Pd2AuCuSn4 (P-31m)

Pd2AuCuSn4 was derived from Pd2AuCuSn4 (P-3m1; itself made from PdAuSn2 by substitution) by rearranging the Cu and Au atoms into a pattern of space group P-31m.

Our DFT code relaxed the cell in r2SCAN, with our DFT code's soft PAW datasets, plane waves to 500 eV, Gaussian smearing of 0.1 eV. That geometry also served for the hybrid HSE06 (our DFT code). A copy was also relaxed with PBEsol (our DFT code) and the machine-learned potential MACE-MPA-0.

Computing times, on virtual CPUs of a shared AMD EPYC server
Method | k-points | One run
r2SCAN (our DFT code) | 5×5×3 | 80 s on 2 CPUs
r2SCAN (VASP) | 5×5×3 | not given
PBEsol (our DFT code) | 5×5×3 | 59 s on 2 CPUs
r2SCAN+SOC (our DFT code) | 5×5×3 | 56 s on 8 CPUs
HSE06 (our DFT code) | 5×5×3 | 2.1 min on 16 CPUs
MACE-MPA-0 | n/a | under 1 s on 1 CPU
One run is the wall time to compute the 24-atom cell from scratch, at fixed geometry with those k-points, plus any analysis of its bands, orbitals and charges, which differs between methods.

HSE06 tends to make a metal's bands too wide and its moments too large, so a GGA is often nearer to measurement. The density of states is a broadened average over interpolated bands, and can be 20% or more from the value at the Fermi level itself.

data_Pd2AuCuSn4
_symmetry_space_group_name_H-M 'P-31m'
_symmetry_Int_Tables_number 162
_cell_length_a 7.182
_cell_length_b 7.182
_cell_length_c 10.952
_cell_angle_alpha 90
_cell_angle_beta 90
_cell_angle_gamma 120
loop_
_atom_site_label
_atom_site_fract_x
_atom_site_fract_y
_atom_site_fract_z
Cu1 0.3333 0.6667 0
Au1 0 0 0
Pd1 0.3333 0.6667 0.2434
Pd2 0 0 0.2542
Sn1 0 0.658 0.1222
Sn2 0 0.3278 0.3686
Au2 0.3333 0.6667 0.5
Cu2 0 0 0.5

At 0 K, PBEsol finds no imaginary vibration at the zone centre. In r2SCAN another ordering, of space group P-3m1, lies 10 meV/atom lower.

Property | r2SCAN | HSE06 | PBEsol | MACE-MPA-0
Formation energy (eV/atom) | −0.282 | n/a | −0.346 | −0.311
Volume per atom (Å³) | 20.39 | n/a | 20.01 | 21.21
Bulk modulus (GPa) | n/a | n/a | n/a | 81
Density of states within 0.4 eV of E_F (states/eV per atom) | 0.35 | 0.29 | 0.38 | n/a

It has no band gap in r2SCAN. It has none in HSE06 either.